Monoclinic PbCdSe2O6 from first principles

The starting structure is that of PbSO3 (P2_1/m), with S replaced by Se and half of the Pb replaced by Cd in one ordered arrangement.

The geometry is from PBEsol (VASP, 520 eV cutoff) under symmetry constraints. Single-point runs followed with the hybrid PBE0@PBE (GPAW) and r2SCAN (GPAW). Values from the machine-learned potential MACE-MPA-0 follow a separate relaxation.

Computing times, on virtual CPUs of a shared server
Method | k-points | One run
PBEsol (VASP) | 7×5×4 | not given
r2SCAN (GPAW) | 7×5×4 | 4.8 min on 6 CPUs
PBE0@PBE (GPAW) | 4×3×3 | 3.5 min on 4 CPUs
MACE-MPA-0 | n/a | under 1 s on 1 CPU
One run is the wall time to compute the 10-atom cell from scratch, at fixed geometry with those k-points, plus any analysis of its bands, orbitals and charges, which differs between methods.

A machine-learned potential finds that this structure, once disturbed, distorts and gains at least 43 meV per atom. The PBE0@PBE k-mesh misses a band edge, which was reached by a step of 0.08 eV along the PBEsol bands. Spin-orbit coupling is left out of the properties listed below, though the crystal holds Pb.

Monoclinic, Pm (No. 6), with a = 4.296 Å, b = 5.519 Å, c = 6.468 Å, β = 109.2°
O 2c (0.174, 0.231, 0.342), 2c (0.849, 0.252, 0.676), 1a (0.440, 0, 0.070), 1b (0.534, 1/2, 0.893)
Se 1b (0.906, 1/2, 0.853), 1a (0.093, 0, 0.148)
Cd 1a (0.321, 0, 0.684)
Pb 1b (0.660, 1/2, 0.316)

Cd has 7 O at 2.38 to 2.68 Å; Pb has 7 O at 2.59 to 2.62 Å; Se has 3 O at 1.70 to 1.75 Å.

Band gap (eV): PBEsol gives 2.84, PBE0@PBE gives 4.80, r2SCAN gives 3.25
Formation energy (eV/atom): PBEsol gives −1.021, MACE-MPA-0 gives −1.122
Volume per atom (Å³): PBEsol gives 14.48, MACE-MPA-0 gives 15.62
Harmonic-mean electron mass (m_e): PBEsol gives 1.134

In PBEsol the gap is indirect; the valence edge is mainly O p; the conduction edge is mainly Cd s and O p.

At 0 K, MACE-MPA-0 finds a vibration that is very soft or unstable.